Relaxed structures: AuBiSe2

In AuBiSe2, every Se atom was replaced by S or Te. Each began in the structure of AuBiSe2, and the atoms and the lattice relaxed within its symmetry.

AuBiTe2 (P3m1), unstable to distortion according to a learned potential, relaxed in PBEsol (VASP):
{"group": "P3m1", "cell": {"a": 4.582, "c": 7.8}, "sites": [["Au", "1b", "1/3", "2/3", 0.9685], ["Bi", "1c", "2/3", "1/3", 0.5307], ["Te", "1b", "1/3", "2/3", 0.3315], ["Te", "1c", "2/3", "1/3", 0.9193]]}

AuBiS2 (P3m1), held on the lattice of AuBiSe2, relaxed in PBEsol (VASP) (doubtful):
{"group": "P3m1", "cell": {"a": 4.318, "c": 7.102}, "sites": [["Au", "1b", "1/3", "2/3", 0.9239], ["Bi", "1c", "2/3", "1/3", 0.5377], ["S", "1b", "1/3", "2/3", 0.3692], ["S", "1c", "2/3", "1/3", 0.9192]]}
